Relaxed structures: CdZnNBr

Films of CdZnNBr with (11-20) faces were cut to different thicknesses. Each has the bulk's composition, and bare surfaces. Indices refer to the conventional cell of the ordered crystal (R3m). The in-plane lattice was held at the bulk's, and all atoms relaxed.

CdZnNBr (R3m), relaxed in PBE (Quantum ESPRESSO):
{"group": "R3m", "cell": {"a": 3.506, "c": 19.997}, "sites": [["Br", "3a", 0, 0, 0.7557], ["Cd", "3a", 0, 0, 0.5218], ["N", "3a", 0, 0, 0.2629], ["Zn", "3a", 0, 0, 0.9595]]}

CdZnNBr (R3m), relaxed in revPBE+D3(BJ) (SIESTA):
{"group": "R3m", "cell": {"a": 3.448, "c": 19.02}, "sites": [["Br", "3a", 0, 0, 0.7461], ["Cd", "3a", 0, 0, 0.5236], ["N", "3a", 0, 0, 0.2618], ["Zn", "3a", 0, 0, 0.9685]]}

The (11-20) surface of CdZnNBr (R3m), 3.5 Å film, relaxed in PBE (Quantum ESPRESSO):
8
Lattice="6.966 0.0524 0 -1.8083 5.7974 0 0 0 14.7339" pbc="T T F"
Br 3.696 4.803 6.148
Cd 3.087 0.143 6.649
N 1.222 1.316 6.976
Zn -0.268 2.514 7.072
Zn -1.172 5.412 7.662
N 0.318 4.214 7.758
Cd 2.182 3.041 8.085
Br 4.6 1.904 8.586

The (11-20) surface of CdZnNBr (R3m), 3.5 Å film, relaxed in revPBE+D3(BJ) (SIESTA):
8
Lattice="6.6455 -0.0126 0 -1.7784 5.7016 0 0 0 14.7339" pbc="T T F"
Br 3.579 4.443 6.066
Cd 2.952 0.086 6.568
N 1.125 1.373 6.815
Zn -0.355 2.631 6.953
Zn -1.244 5.482 7.781
N 0.236 4.224 7.919
Cd 2.063 2.937 8.166
Br 4.468 1.592 8.668

The (11-20) surface of CdZnNBr (R3m), 5.2 Å film, relaxed in PBE (Quantum ESPRESSO):
12
Lattice="6.966 0.0524 0 -1.8083 5.7974 0 0 0 16.4677" pbc="T T F"
Br 0.74 4.107 4.054
Cd 2.335 0.474 5.242
N 2.08 1.773 6.774
Zn 0.919 3.269 6.902
Br 5.738 0.342 8.234
Zn 1.507 0.373 8.234
Cd 3.783 2.094 8.234
N 0.033 4.268 8.234
Zn 0.919 3.269 9.565
N 2.08 1.773 9.694
Cd 2.335 0.474 11.226
Br 0.74 4.107 12.413

The (11-20) surface of CdZnNBr (R3m), 6.9 Å film, relaxed in PBE (Quantum ESPRESSO):
16
Lattice="6.966 0.0524 0 -1.8083 5.7974 0 0 0 18.2016" pbc="T T F"
Br 1.558 4.086 4.014
Cd 0.162 5.678 5.332
Br 4.965 2.896 5.777
N 1.442 1.144 6.852
Cd 2.591 3.167 6.886
Zn 0.016 2.448 7.113
N 0.892 3.926 8.116
Zn 0.23 5.8 8.381
Zn 1.134 2.902 9.821
N 1.796 1.027 10.085
Zn -0.888 5.346 11.088
Cd 3.495 0.268 11.316
N 0.538 4.043 11.35
Br 4.061 5.795 12.424
Cd 1.066 2.779 12.87
Br 2.462 1.187 14.188
